Relaxed structures: HfMo2Cr

Shear strain was applied to HfMo2Cr between [010] and [100]. The strain is the decrease of the right angle between them, in hundredths of a radian. Indices refer to the conventional cell of the ordered crystal (P2/m). Only the atoms relaxed in the strained cells.

HfMo2Cr (P2/m), +1.12% shear strain between [010] and [100], relaxed in PBEsol (VASP):
{"group": "P-1", "cell": {"a": 2.829, "b": 4.32, "c": 5.135, "alpha": 89.88, "beta": 79.51, "gamma": 89.36}, "sites": [["Cr", "1a", 0, 0, 0], ["Hf", "1f", 0.5, 0, 0.5], ["Mo", "2i", 0.2368, 0.5003, 0.2397]]}

HfMo2Cr (P2/m), +2.25% shear strain between [010] and [100], relaxed in PBEsol (VASP):
{"group": "P-1", "cell": {"a": 2.829, "b": 4.32, "c": 5.135, "alpha": 89.77, "beta": 79.51, "gamma": 88.71}, "sites": [["Cr", "1a", 0, 0, 0], ["Hf", "1f", 0.5, 0, 0.5], ["Mo", "2i", 0.2367, 0.5007, 0.2396]]}

HfMo2Cr (P2/m), +3.38% shear strain between [010] and [100], relaxed in PBEsol (VASP):
{"group": "P-1", "cell": {"a": 2.829, "b": 4.321, "c": 5.135, "alpha": 89.65, "beta": 79.51, "gamma": 88.06}, "sites": [["Cr", "1a", 0, 0, 0], ["Hf", "1f", 0.5, 0, 0.5], ["Mo", "2i", 0.2367, 0.5011, 0.2396]]}
